Relaxed structures: Cd7S5Se2

One point defect at a time was put into Cd7S5Se2: Cd vacancy (site 1 of 4); Se interstitial. The perfect cell has 28 atoms. Its lattice was held, and the atoms relaxed.

A neutral Cd vacancy (site 1 of 4) in Cd7S5Se2 (I-4m2), 28-atom cell, spin-polarized, relaxed in r2SCAN:
27
Lattice="4.2104 4.2104 0 4.2104 -4.2104 0 -2.1052 2.1052 -20.7945" pbc="T T T"
Cd 4.21 0 -20.754
Cd 0 0 -20.736
S 0 2.112 -19.308
S 4.211 2.098 -19.308
Cd 2.105 -2.105 -17.823
Cd 2.105 2.105 -17.823
S 2.049 0 -16.432
S 2.162 4.21 -16.432
Cd 0 0 -14.959
Se 4.21 1.993 -13.509
Se 0 2.217 -13.509
Cd 2.105 -2.105 -11.931
Cd 2.105 2.105 -11.931
S 2.094 0 -10.446
S 2.116 4.21 -10.446
Cd 0 0 -8.983
Cd 4.21 0 -9.01
Se 4.21 -2.098 -7.388
Se 4.211 2.098 -7.388
Cd 2.105 -2.105 -5.781
Cd 2.105 2.105 -5.782
S 2.104 0.001 -4.325
S 6.317 -0.001 -4.325
Cd 0 0 -2.861
Cd 4.21 0 -2.863
S 4.206 -2.105 -1.417
S 4.215 2.105 -1.417

A neutral Cd vacancy (site 1 of 4) in Cd7S5Se2 (I-4m2), 28-atom cell, spin-polarized, relaxed in PBEsol (doubtful):
27
Lattice="4.1735 4.1735 0 4.1735 -4.1735 0 -2.0867 2.0867 -20.6069" pbc="T T T"
Cd 0 0 -20.504
Cd 4.173 0 -20.505
S 0 2.087 -19.074
S 4.174 2.087 -19.074
Cd 2.087 -2.087 -17.576
Cd 2.087 2.087 -17.576
S 2.123 0 -16.201
S 2.05 4.173 -16.201
Cd 0 0 -14.881
Se 4.173 1.917 -13.479
Se 0 2.256 -13.479
Cd 2.087 -2.087 -11.903
Cd 2.087 2.087 -11.903
S 2.074 0 -10.41
S 2.1 4.173 -10.41
Cd 4.173 0 -8.98
Cd 0 0 -8.947
Se 4.173 -2.078 -7.349
Se 4.173 2.078 -7.349
Cd 2.087 -2.087 -5.738
Cd 2.087 2.087 -5.738
S 2.086 0 -4.282
S 6.261 0 -4.282
Cd 0 0 -2.815
Cd 4.173 0 -2.817
S 4.173 -2.086 -1.369
S 4.174 2.086 -1.369

A neutral Se interstitial in Cd7S5Se2 (I-4m2), 28-atom cell, relaxed in r2SCAN:
29
Lattice="4.2104 4.2104 0 4.2104 -4.2104 0 -2.1052 2.1052 -20.7945" pbc="T T T"
Cd 0.074 -0.004 -20.678
Cd 4.195 -0.033 -20.698
S 0.01 2.092 -19.284
S 4.217 2.084 -19.32
Cd 2.131 2.127 -17.916
Cd 6.307 2.094 -17.916
S 2.095 0.007 -16.544
S 2.086 4.214 -16.51
Cd 4.18 -0.033 -15.125
Cd -0.002 0.076 -15.146
Se 4.216 2.135 -13.669
Se -0.055 2.119 -13.527
Cd 2.159 2.195 -12.115
Cd 6.217 2.153 -12.004
S 2.021 0.115 -10.694
S 6.138 0.01 -10.639
Cd -0.171 0.177 -9.319
Cd 3.944 -0.245 -9.122
Se 4.883 2.064 -8.42
Se 4.13 -2.18 -7.356
Se 4.164 2.78 -6.303
Cd 1.858 1.842 -5.594
Cd 6.483 1.935 -5.396
S 6.326 -0.177 -4.078
S 2.211 -0.083 -4.024
Cd 4.252 4.124 -2.709
Cd 4.293 0.043 -2.616
S 4.232 -2.155 -1.34
S 4.246 2.103 -1.214

A neutral Se interstitial in Cd7S5Se2 (I-4m2), 28-atom cell, relaxed in PBEsol:
29
Lattice="4.1735 4.1735 0 4.1735 -4.1735 0 -2.0867 2.0867 -20.6069" pbc="T T T"
Cd 0.08 -0.006 -20.496
Cd -0.004 4.139 -20.52
S 0.015 2.074 -19.114
S 4.185 2.063 -19.149
Cd 2.117 2.111 -17.755
Cd 6.257 2.081 -17.754
S 2.079 0.012 -16.391
S 2.066 4.181 -16.359
Cd 4.144 -0.025 -14.98
Cd -0.003 0.081 -15.008
Se 4.182 2.127 -13.534
Se -0.058 2.105 -13.394
Cd 2.137 2.198 -11.994
Cd 6.165 2.156 -11.875
S 2.001 0.137 -10.581
S 6.047 0.029 -10.527
Cd 3.987 4.32 -9.257
Cd 3.882 -0.24 -8.988
Se 4.887 2.041 -8.346
Se 4.048 -2.204 -7.289
Se 4.118 2.804 -6.244
Cd 1.841 1.795 -5.594
Cd 6.392 1.9 -5.326
S 6.288 -0.213 -4.058
S 2.209 -0.087 -4.003
Cd 4.232 4.09 -2.7
Cd 4.274 0.037 -2.605
S 4.202 -2.14 -1.336
S 4.22 2.082 -1.217
